CuHg2GaSe4 (I-42m)

The starting structure is a calculated one, made by putting other elements into a structure from the Materials Project or the Crystallography Open Database and relaxing it with the learned potential PET-OMat.

Structure relaxed by r2SCAN in our DFT code. Relaxed separately: the hybrid HSE06 (our DFT code).

Computing times, on virtual CPUs of a shared AMD EPYC server
Method | k-points | One run
r2SCAN (our DFT code) | 6×6×6 | 1.7 min on 1 CPU
r2SCAN+SOC (our DFT code) | 6×6×6 | 2.5 min on 2 CPUs
MVS (VASP) | 6×6×6 | not given
HSE06 (our DFT code) | 3×3×3 | 86 s on 1 CPU
HISS+SOC (our DFT code) | 3×3×3 | 3.7 min on 4 CPUs
One run is the wall time to compute the 8-atom cell from scratch, at fixed geometry with those k-points, plus any analysis of its bands, orbitals and charges, which differs between methods. Semilocal runs correct the energies, forces and stresses of HSE06 (our DFT code) and HISS+SOC (our DFT code) for a coarse k-mesh, and a single run's time leaves them out.

Spin-orbit coupling is left out of the properties listed below, though the crystal holds Hg. For the thermal conductivity, force constants were fitted to randomly displaced supercells, with k-meshes of their own, for the phonons' Boltzmann equation with three-phonon, four-phonon and isotope scattering. The crystal is perfect, ordered and at its 0 K volume, and conduction and scattering by electrons are left out. With r2SCAN or PBEsol, half of about 90 measured crystals came within a fifth and nine in ten within a factor of 2, not counting the softest and most anharmonic, for which no value is given. Heat that tunnels between modes is added, by Wigner's formula. Where a gap was too narrow for Born charges, long-range dipole forces are left out, which in tests changed a value by up to about 10%. A learned potential lacks long-range dipole forces, and is typically 10 to 25% from DFT. The HSE06 k-mesh is coarse, which can put its gap about 0.1 eV off.

The crystal is tetragonal (I-42m). Its primitive cell in extended XYZ format, in Å:
8
Lattice="-2.9132 2.9132 5.9987 2.9132 -2.9132 5.9987 2.9132 2.9132 -5.9987" pbc="T T T"
Cu 0 0 0
Ga 0 0 5.999
Se -1.463 1.463 7.3
Se 1.463 1.463 4.697
Se 1.463 -1.463 7.3
Se 1.451 1.451 -1.302
Hg 2.913 0 2.999
Hg 0 2.913 2.999

Band gap (eV): r2SCAN gives 0.00, HSE06 gives 0.53
Formation energy (eV/atom): r2SCAN gives −0.401, HSE06 gives −0.462
Volume per atom (Å³): r2SCAN gives 25.46, HSE06 gives 25.58
Mean lattice thermal conductivity at 300 K (W/(m K)): r2SCAN gives 1.16

It has no band gap in r2SCAN. PBEsol in our DFT code disagrees on the mean lattice thermal conductivity at 300 K, giving 1.63 W/(m K). The hybrid HISS+SOC in our DFT code disagrees on the band gap, giving 0.89 eV.

At 0 K, r2SCAN finds no imaginary vibration at the zone centre.